Relaxed structures: La3Ga2Ge4

The outermost plane of Ga on both faces of a (001) film of La3Ga2Ge4 was replaced by Zn, In or Sn. The film has 9 atoms in its cell. They relaxed, at the in-plane lattice that an earlier step gave it.

A (001) film of La3Ga2Ge4, about 8 Å thick (on the ordered crystal's own axes), relaxed in PBEsol:
9
Lattice="6.098 0.0001 0 -1.4901 3.994 0 0 0 19.2197" pbc="T T F"
Ge 3.471 3.57 6.519
Ga 3.012 1.124 6.752
La 0.155 2.333 6.891
Ge 1.919 0.716 9.18
La 3.316 3.512 9.61
Ge 0.105 2.314 10.04
La 1.869 0.697 12.329
Ga 5.111 1.907 12.468
Ge 3.161 3.454 12.7

A (001) film of La3Ga2Ge4, about 8 Å thick (on the ordered crystal's own axes), with Zn for the outermost Ga, relaxed in PBEsol:
9
Lattice="6.098 0.0001 0 -1.4901 3.994 0 0 0 19.1814" pbc="T T F"
Ge 3.471 3.57 6.458
La 0.174 2.34 6.869
Zn 3.37 1.257 7.237
Ge 1.851 0.69 9.126
La 3.316 3.512 9.591
Ge 0.174 2.34 10.055
Zn 4.752 1.773 11.944
La 1.85 0.69 12.312
Ge 3.161 3.454 12.723

A (001) film of La3Ga2Ge4, about 8 Å thick (on the ordered crystal's own axes), with In for the outermost Ga, relaxed in PBEsol:
9
Lattice="6.098 0.0001 0 -1.4901 3.994 0 0 0 19.1814" pbc="T T F"
In 3.029 1.13 6.319
Ge 3.642 3.634 6.501
La 0.162 2.335 6.901
Ge 1.926 0.718 9.122
La 3.316 3.512 9.591
Ge 0.099 2.312 10.06
La 1.862 0.695 12.281
Ge 2.991 3.391 12.68
In 5.094 1.9 12.862

A (001) film of La3Ga2Ge4, about 8 Å thick (on the ordered crystal's own axes), with Sn for the outermost Ga, relaxed in PBEsol:
9
Lattice="6.098 0.0001 0 -1.4901 3.994 0 0 0 19.1814" pbc="T T F"
Sn 3.002 1.12 6.357
Ge 3.671 3.645 6.372
La 0.12 2.32 6.963
Ge 1.924 0.718 9.126
La 3.316 3.512 9.591
Ge 0.1 2.312 10.055
La 1.904 0.71 12.219
Sn 5.12 1.91 12.824
Ge 2.961 3.38 12.809
